Relaxed structures: Hf2P

Biaxial strain was applied to Hf2P in the (0001) plane. Positive strain is tensile. The atoms and the rest of the lattice relaxed, so that the only stress is the imposed one.

Hf2P (P-62m), relaxed in r2SCAN (VASP):
{"group": "P-62m", "cell": {"a": 7.056, "c": 3.695}, "sites": [["Hf", "3f", 0, 0.591, 0], ["Hf", "3g", 0, 0.2539, 0.5], ["P", "1a", 0, 0, 0], ["P", "2d", "1/3", "2/3", 0.5]]}

Hf2P (P-62m), -3% biaxial strain in the (0001) plane, relaxed in r2SCAN (VASP):
{"group": "P-62m", "cell": {"a": 6.844, "c": 3.79}, "sites": [["Hf", "3f", 0, 0.5905, 0], ["Hf", "3g", 0, 0.2522, 0.5], ["P", "1a", 0, 0, 0], ["P", "2d", "1/3", "2/3", 0.5]]}

Hf2P (P-62m), -3% biaxial strain in the (0001) plane, relaxed in PBEsol (VASP):
{"group": "P-62m", "cell": {"a": 6.802, "c": 3.769}, "sites": [["Hf", "3f", 0, 0.59, 0], ["Hf", "3g", 0, 0.2527, 0.5], ["P", "1a", 0, 0, 0], ["P", "2d", "1/3", "2/3", 0.5]]}

Hf2P (P-62m), -1.5% biaxial strain in the (0001) plane, relaxed in r2SCAN (VASP):
{"group": "P-62m", "cell": {"a": 6.95, "c": 3.741}, "sites": [["Hf", "3f", 0, 0.5909, 0], ["Hf", "3g", 0, 0.2531, 0.5], ["P", "1a", 0, 0, 0], ["P", "2d", "1/3", "2/3", 0.5]]}

Hf2P (P-62m), -1.5% biaxial strain in the (0001) plane, relaxed in PBEsol (VASP):
{"group": "P-62m", "cell": {"a": 6.907, "c": 3.718}, "sites": [["Hf", "3f", 0, 0.5905, 0], ["Hf", "3g", 0, 0.2537, 0.5], ["P", "1a", 0, 0, 0], ["P", "2d", "1/3", "2/3", 0.5]]}

Hf2P (P-62m), +1.5% biaxial strain in the (0001) plane, relaxed in r2SCAN (VASP):
{"group": "P-62m", "cell": {"a": 7.161, "c": 3.649}, "sites": [["Hf", "3f", 0, 0.5907, 0], ["Hf", "3g", 0, 0.2546, 0.5], ["P", "1a", 0, 0, 0], ["P", "2d", "1/3", "2/3", 0.5]]}

Hf2P (P-62m), +1.5% biaxial strain in the (0001) plane, relaxed in PBEsol (VASP):
{"group": "P-62m", "cell": {"a": 7.117, "c": 3.616}, "sites": [["Hf", "3f", 0, 0.5904, 0], ["Hf", "3g", 0, 0.2555, 0.5], ["P", "1a", 0, 0, 0], ["P", "2d", "1/3", "2/3", 0.5]]}

Hf2P (P-62m), +3% biaxial strain in the (0001) plane, relaxed in r2SCAN (VASP):
{"group": "P-62m", "cell": {"a": 7.267, "c": 3.569}, "sites": [["Hf", "3f", 0, 0.5884, 0], ["Hf", "3g", 0, 0.256, 0.5], ["P", "1a", 0, 0, 0], ["P", "2d", "1/3", "2/3", 0.5]]}

Hf2P (P-62m), +3% biaxial strain in the (0001) plane, relaxed in PBEsol (VASP):
{"group": "P-62m", "cell": {"a": 7.223, "c": 3.537}, "sites": [["Hf", "3f", 0, 0.5886, 0], ["Hf", "3g", 0, 0.2569, 0.5], ["P", "1a", 0, 0, 0], ["P", "2d", "1/3", "2/3", 0.5]]}

Hf2P (P-62m), +3% biaxial strain in the (0001) plane, other dimensions held, relaxed in r2SCAN (VASP):
{"group": "P-62m", "cell": {"a": 7.267, "c": 3.695}, "sites": [["Hf", "3f", 0, 0.5905, 0], ["Hf", "3g", 0, 0.2541, 0.5], ["P", "1a", 0, 0, 0], ["P", "2d", "1/3", "2/3", 0.5]]}

Hf2P (P-62m), +3% biaxial strain in the (0001) plane, other dimensions held, relaxed in PBEsol (VASP):
{"group": "P-62m", "cell": {"a": 7.223, "c": 3.67}, "sites": [["Hf", "3f", 0, 0.5901, 0], ["Hf", "3g", 0, 0.2549, 0.5], ["P", "1a", 0, 0, 0], ["P", "2d", "1/3", "2/3", 0.5]]}
